Relaxed structures: WMoSi4

In WMoSi4, every Mo atom was replaced by Ti, Nb or Ru. Each began in the structure of WMoSi4, and the atoms and the lattice relaxed within its symmetry.

WNbSi4 (C2/m), relaxed in LDA (GPAW):
{"group": "C2/m", "cell": {"a": 8.566, "b": 3.213, "c": 6.433, "beta": 111.95}, "sites": [["Nb", "2c", 0, 0, 0.5], ["Si", "4i", 0.166, 0.5, 0.329], ["Si", "4i", 0.1662, 0.5, 0.836], ["W", "2a", 0, 0, 0]]}
